Relaxed structures: Cd5ZnSe3Te3

In Cd5ZnSe3Te3, every Zn atom was replaced by Mg or Hg. Each began in the structure of Cd5ZnSe3Te3, and the atoms and the lattice relaxed within its symmetry.

Cd5ZnSe3Te3 (P3m1), relaxed in LDA (Quantum ESPRESSO):
{"group": "P3m1", "cell": {"a": 4.325, "c": 21.364}, "sites": [["Cd", "1a", 0, 0, 0.1636], ["Cd", "1a", 0, 0, 0.8235], ["Cd", "1b", "1/3", "2/3", 0.0046], ["Cd", "1b", "1/3", "2/3", 0.3446], ["Cd", "1b", "1/3", "2/3", 0.6643], ["Se", "1a", 0, 0, 0.0424], ["Se", "1a", 0, 0, 0.3827], ["Se", "1a", 0, 0, 0.7024], ["Te", "1b", "1/3", "2/3", 0.215], ["Te", "1b", "1/3", "2/3", 0.5342], ["Te", "1b", "1/3", "2/3", 0.8749], ["Zn", "1a", 0, 0, 0.4958]]}

Cd5ZnSe3Te3 (P3m1), relaxed in r2SCAN+D4 (our DFT code):
{"group": "P3m1", "cell": {"a": 4.409, "c": 21.745}, "sites": [["Cd", "1a", 0, 0, 0.1639], ["Cd", "1a", 0, 0, 0.8238], ["Cd", "1b", "1/3", "2/3", 0.0046], ["Cd", "1b", "1/3", "2/3", 0.3447], ["Cd", "1b", "1/3", "2/3", 0.6642], ["Se", "1a", 0, 0, 0.0425], ["Se", "1a", 0, 0, 0.3827], ["Se", "1a", 0, 0, 0.7024], ["Te", "1b", "1/3", "2/3", 0.2149], ["Te", "1b", "1/3", "2/3", 0.534], ["Te", "1b", "1/3", "2/3", 0.8748], ["Zn", "1a", 0, 0, 0.4956]]}

Cd5MgSe3Te3 (P3m1), relaxed in r2SCAN (our DFT code):
{"group": "P3m1", "cell": {"a": 4.475, "c": 21.919}, "sites": [["Cd", "1a", 0, 0, 0.1623], ["Cd", "1a", 0, 0, 0.8266], ["Cd", "1b", "1/3", "2/3", 0.005], ["Cd", "1b", "1/3", "2/3", 0.3405], ["Cd", "1b", "1/3", "2/3", 0.6691], ["Mg", "1a", 0, 0, 0.4946], ["Se", "1a", 0, 0, 0.0412], ["Se", "1a", 0, 0, 0.3771], ["Se", "1a", 0, 0, 0.7055], ["Te", "1b", "1/3", "2/3", 0.211], ["Te", "1b", "1/3", "2/3", 0.5396], ["Te", "1b", "1/3", "2/3", 0.8754]]}

Cd5MgSe3Te3 (P3m1), relaxed in PBEsol (our DFT code):
{"group": "P3m1", "cell": {"a": 4.435, "c": 21.748}, "sites": [["Cd", "1a", 0, 0, 0.162], ["Cd", "1a", 0, 0, 0.827], ["Cd", "1b", "1/3", "2/3", 0.005], ["Cd", "1b", "1/3", "2/3", 0.3398], ["Cd", "1b", "1/3", "2/3", 0.6698], ["Mg", "1a", 0, 0, 0.4944], ["Se", "1a", 0, 0, 0.041], ["Se", "1a", 0, 0, 0.3761], ["Se", "1a", 0, 0, 0.7061], ["Te", "1b", "1/3", "2/3", 0.2106], ["Te", "1b", "1/3", "2/3", 0.5406], ["Te", "1b", "1/3", "2/3", 0.8757]]}

Cd5MgSe3Te3 (P3m1), relaxed in r2SCAN+D4 (our DFT code):
{"group": "P3m1", "cell": {"a": 4.457, "c": 21.839}, "sites": [["Cd", "1a", 0, 0, 0.1622], ["Cd", "1a", 0, 0, 0.8266], ["Cd", "1b", "1/3", "2/3", 0.0051], ["Cd", "1b", "1/3", "2/3", 0.3405], ["Cd", "1b", "1/3", "2/3", 0.6692], ["Mg", "1a", 0, 0, 0.4945], ["Se", "1a", 0, 0, 0.0411], ["Se", "1a", 0, 0, 0.3771], ["Se", "1a", 0, 0, 0.7055], ["Te", "1b", "1/3", "2/3", 0.2111], ["Te", "1b", "1/3", "2/3", 0.5396], ["Te", "1b", "1/3", "2/3", 0.8756]]}

Cd5HgSe3Te3 (P3m1), relaxed in PBEsol (our DFT code):
{"group": "P3m1", "cell": {"a": 4.446, "c": 21.861}, "sites": [["Cd", "1a", 0, 0, 0.1607], ["Cd", "1a", 0, 0, 0.8282], ["Cd", "1b", "1/3", "2/3", 0.005], ["Cd", "1b", "1/3", "2/3", 0.3377], ["Cd", "1b", "1/3", "2/3", 0.6728], ["Hg", "1a", 0, 0, 0.4944], ["Se", "1a", 0, 0, 0.0403], ["Se", "1a", 0, 0, 0.3732], ["Se", "1a", 0, 0, 0.7075], ["Te", "1b", "1/3", "2/3", 0.2089], ["Te", "1b", "1/3", "2/3", 0.5433], ["Te", "1b", "1/3", "2/3", 0.8761]]}

Cd5HgSe3Te3 (P3m1), relaxed in LDA (Quantum ESPRESSO):
{"group": "P3m1", "cell": {"a": 4.384, "c": 21.594}, "sites": [["Cd", "1a", 0, 0, 0.1604], ["Cd", "1a", 0, 0, 0.828], ["Cd", "1b", "1/3", "2/3", 0.0052], ["Cd", "1b", "1/3", "2/3", 0.3377], ["Cd", "1b", "1/3", "2/3", 0.6731], ["Hg", "1a", 0, 0, 0.4938], ["Se", "1a", 0, 0, 0.0402], ["Se", "1a", 0, 0, 0.3729], ["Se", "1a", 0, 0, 0.7075], ["Te", "1b", "1/3", "2/3", 0.209], ["Te", "1b", "1/3", "2/3", 0.5439], ["Te", "1b", "1/3", "2/3", 0.8764]]}

Cd5HgSe3Te3 (P3m1), relaxed in r2SCAN+D4 (our DFT code):
{"group": "P3m1", "cell": {"a": 4.471, "c": 21.952}, "sites": [["Cd", "1a", 0, 0, 0.1609], ["Cd", "1a", 0, 0, 0.828], ["Cd", "1b", "1/3", "2/3", 0.0051], ["Cd", "1b", "1/3", "2/3", 0.3382], ["Cd", "1b", "1/3", "2/3", 0.6723], ["Hg", "1a", 0, 0, 0.4946], ["Se", "1a", 0, 0, 0.0403], ["Se", "1a", 0, 0, 0.373], ["Se", "1a", 0, 0, 0.7073], ["Te", "1b", "1/3", "2/3", 0.209], ["Te", "1b", "1/3", "2/3", 0.5431], ["Te", "1b", "1/3", "2/3", 0.8761]]}
